Relaxed structures: Ru2CoCuAl2

In Ru2CoCuAl2, a fraction x of the Cu atoms was replaced by Ni. Every composition used one cell of 12 atoms with 2 of these sites, and the atoms and the lattice relaxed.

Ru2CoCuAl2 (P2/m), spin-polarized, relaxed in PBE (VASP):
{"group": "P2/m", "cell": {"a": 4.104, "b": 3.024, "c": 6.565, "beta": 108.19}, "sites": [["Al", "2m", 0.3368, 0, 0.6738], ["Co", "1e", 0.5, 0.5, 0], ["Cu", "1a", 0, 0, 0], ["Ru", "2n", 0.1631, 0.5, 0.326]]}

Ru2CoCuAl2 (P2/m), spin-polarized, relaxed in LDA (SIESTA) (doubtful):
{"group": "P2/m", "cell": {"a": 4.04, "b": 2.952, "c": 6.433, "beta": 108.3}, "sites": [["Al", "2m", 0.34, 0, 0.6797], ["Co", "1e", 0.5, 0.5, 0], ["Cu", "1a", 0, 0, 0], ["Ru", "2n", 0.1637, 0.5, 0.3277]]}

Ru4Co2CuNiAl4 (C2/m), spin-polarized, relaxed in LDA (SIESTA) (doubtful):
{"group": "C2/m", "cell": {"a": 8.062, "b": 5.89, "c": 6.409, "beta": 108.35}, "sites": [["Al", "4i", 0.1706, 0.5, 0.6825], ["Al", "4i", 0.1708, 0, 0.6815], ["Co", "4e", 0.25, 0.25, 0], ["Cu", "2b", 0, 0.5, 0], ["Ni", "2a", 0, 0, 0], ["Ru", "8j", 0.0816, 0.2487, 0.3271]]}

Ru2CoNiAl2 (P2/m), spin-polarized, relaxed in PBE (VASP):
{"group": "P2/m", "cell": {"a": 4.092, "b": 2.999, "c": 6.517, "beta": 108.29}, "sites": [["Al", "2m", 0.3402, 0, 0.6802], ["Co", "1e", 0.5, 0.5, 0], ["Ni", "1a", 0, 0, 0], ["Ru", "2n", 0.1629, 0.5, 0.3258]]}

Ru2CoNiAl2 (P2/m), spin-polarized, relaxed in LDA (SIESTA) (doubtful):
{"group": "P2/m", "cell": {"a": 4.018, "b": 2.94, "c": 6.389, "beta": 108.32}, "sites": [["Al", "2m", 0.3417, 0, 0.6835], ["Co", "1e", 0.5, 0.5, 0], ["Ni", "1a", 0, 0, 0], ["Ru", "2n", 0.1631, 0.5, 0.326]]}
